BaCdAgGe2 (I-4m2)

This crystal was built from BaMgAgGe2 (I-4m2) by replacing Mg by Cd.

How was it computed?
The geometry is from r2SCAN (500 eV cutoff) under symmetry constraints. Values from PBEsol follow a separate relaxation.

Computing times, on virtual CPUs of a shared AMD EPYC server
Method | k-points | One run
r2SCAN | 8×8×8 | 74 s on 1 CPU
PBEsol | 8×8×8 | 42 s on 1 CPU
r2SCAN+D3(BJ) | 8×8×8 | 46 s on 1 CPU
HSE06 | 7×7×7 | 97 s on 6 CPUs
HISS+SOC | 7×7×7 | 4.2 min on 16 CPUs
One run is the wall time to compute the 5-atom cell from scratch, at fixed geometry with those k-points, plus any analysis of its bands, orbitals and charges, which differs between methods.

The plasma energy is the unscreened one, from the bands' slopes on the Fermi surface, which was sampled on a fine grid of its own, and not on the k-mesh. It is not the plasmon's energy, which is shifted by transitions between bands. Among metals that have been measured, Drude fits to optical data mostly come within 10% of such values for simple and noble metals. They are up to about 40% lower for transition metals and their compounds, and lower still for strongly correlated ones. The mean over directions is a root mean square. The resistivity is only the part that phonons cause in a perfect, ordered crystal, by the Boltzmann equation with harmonic phonons and no thermal expansion. In tests, half of 74 compounds measured 1.1 to 2 times r2SCAN's value, or 1.2 to 2.1 times PBEsol's, in part from their defects. A quarter measured more, carbides often several times as much, and a few about a third less than was computed. The mean over directions is the inverse of the mean conductivity, and is near a polycrystal's value.

Where are the atoms?
The crystal is tetragonal (I-4m2). Its primitive cell in fractional coordinates:
a, b, c = 4.628, 4.628, 6.478 Å; α, β, γ = 110.93°, 110.93°, 90°
Cd 0.25 0.75 0.5
Ge 0.6134 0.6134 0.2267
Ge 0.3866 0.3866 0.7733
Ag 0.75 0.25 0.5
Ba 0 0 0

What is known of its stability?
At 0 K, r2SCAN finds no imaginary vibration in a supercell of 135 atoms.

What does the calculation predict?
Property | Method and value
Formation energy (eV/atom) | r2SCAN gives −0.409, PBEsol gives −0.406
Volume per atom (Å³) | r2SCAN gives 23.95, PBEsol gives 23.04
Resistivity from phonons at 300 K (mean over directions), in μΩ cm | r2SCAN gives 20.8, PBEsol gives 22.2
Drude plasma energy (mean over directions), in eV | r2SCAN gives 4.30, PBEsol gives 4.39

It has no band gap in r2SCAN. It has none in HSE06 or HISS+SOC either.